Relaxed structures: In3GaP4

One point defect at a time was put into In3GaP4: P vacancy (site 3 of 8); Ga vacancy (site 1 of 2). The perfect cell has 48 atoms. Its lattice was held, and the atoms relaxed.

In3GaP4 (R3m), relaxed in PBEsol:
{"group": "R3m", "cell": {"a": 4.081, "c": 80.11}, "sites": [["Ga", "3a", 0, 0, 0.0005], ["Ga", "3a", 0, 0, 0.1243], ["In", "3a", 0, 0, 0.2505], ["In", "3a", 0, 0, 0.3744], ["In", "3a", 0, 0, 0.4982], ["In", "3a", 0, 0, 0.6267], ["In", "3a", 0, 0, 0.7505], ["In", "3a", 0, 0, 0.8744], ["P", "3a", 0, 0, 0.095], ["P", "3a", 0, 0, 0.2189], ["P", "3a", 0, 0, 0.3425], ["P", "3a", 0, 0, 0.4664], ["P", "3a", 0, 0, 0.5951], ["P", "3a", 0, 0, 0.7189], ["P", "3a", 0, 0, 0.8427], ["P", "3a", 0, 0, 0.9711]]}

A neutral P vacancy (site 3 of 8) in In3GaP4 (R3m), 48-atom cell, spin-polarized, relaxed in PBEsol:
47
Lattice="-6.1214 -3.5342 0 0 -7.0684 0 2.0405 1.1781 26.7032" pbc="T T T"
Ga -4.088 -7.073 0.021
Ga -6.116 -3.538 0.021
Ga -2.041 -3.528 0.021
P -4.104 -7.081 2.395
P -2.042 -3.513 2.395
P 0.018 -0.012 2.395
In -2.043 -8.212 3.307
In -4.052 -4.731 3.307
In -0.033 -4.731 3.31
P -2.045 -8.19 5.865
P -4.034 -4.744 5.865
P -0.057 -4.745 5.87
In -4.085 -2.359 6.689
In -0.004 -2.358 6.689
In -2.048 -5.895 7.005
P -4.076 -2.357 9.21
P 0.002 -2.352 9.21
In -3.844 -6.932 9.884
In -0.229 -6.93 9.894
In -2.035 -3.802 9.894
P -4.052 -7.052 12.46
P -0.022 -7.052 12.467
P -2.038 -3.562 12.467
In -4.083 -4.709 13.39
In 0.009 -4.707 13.39
In -2.039 -1.181 13.39
P -4.089 -4.706 15.962
P 0.012 -4.706 15.962
P -2.039 -1.188 15.962
Ga -2.039 -5.89 16.665
Ga -4.079 -2.355 16.686
Ga 0.001 -2.355 16.686
P -2.041 -5.89 19.04
P -4.079 -2.356 19.056
P 0.001 -2.355 19.056
In -4.079 -7.067 19.964
In -0.002 -7.065 19.964
In -2.039 -3.537 19.964
P -4.082 -7.069 22.519
P -0.001 -7.066 22.519
P -2.039 -3.536 22.519
In -4.082 -4.712 23.436
In 0 -4.712 23.448
In -2.041 -1.179 23.436
P -4.082 -4.712 26.004
P 0 -4.712 26.021
P -2.041 -1.179 26.004

A neutral Ga vacancy (site 1 of 2) in In3GaP4 (R3m), 48-atom cell, relaxed in PBEsol:
47
Lattice="-6.1214 -3.5342 0 0 -7.0684 0 2.0405 1.1781 26.7032" pbc="T T T"
P -4.079 -7.067 1.637
P -2.04 -3.533 2.347
P 0.001 0 2.347
In -2.187 -8.161 3.049
In -4.08 -4.882 3.049
In 0.148 -4.627 3.048
P -2.063 -8.233 5.623
P -4.08 -4.739 5.623
P 0.023 -4.699 5.622
In -2.031 -5.885 6.541
In -4.081 -2.367 6.541
In -0.009 -2.351 6.541
P -2.032 -5.886 9.104
P -4.081 -2.365 9.103
P -0.008 -2.351 9.103
In -4.081 -7.068 10.003
In -2.04 -3.534 10.029
In 0 0 10.029
P -4.081 -7.069 12.567
P -2.041 -3.534 12.585
P 0 0 12.585
In -2.044 -8.244 13.5
In -4.081 -4.716 13.5
In 0.003 -4.711 13.5
P -2.041 -8.246 16.068
P -4.081 -4.713 16.068
P 0.001 -4.712 16.068
Ga -2.041 -5.89 16.793
Ga -4.081 -2.356 16.79
Ga 0 -2.356 16.79
P -2.04 -5.89 19.163
P -4.081 -2.357 19.158
P 0 -2.356 19.158
In -4.083 -7.07 20.082
In -2.041 -3.532 20.082
In 0.002 -0.001 20.082
P -4.084 -7.07 22.629
P -2.041 -3.532 22.629
P 0.001 -0.001 22.629
In -2.041 -8.229 23.586
In -4.066 -4.721 23.586
In -0.016 -4.721 23.588
P -4.1 -4.702 26.122
P 0.018 -4.702 26.123
P -2.041 -1.199 26.122
Ga -0.001 -2.356 26.7
Ga 2.04 1.177 26.7
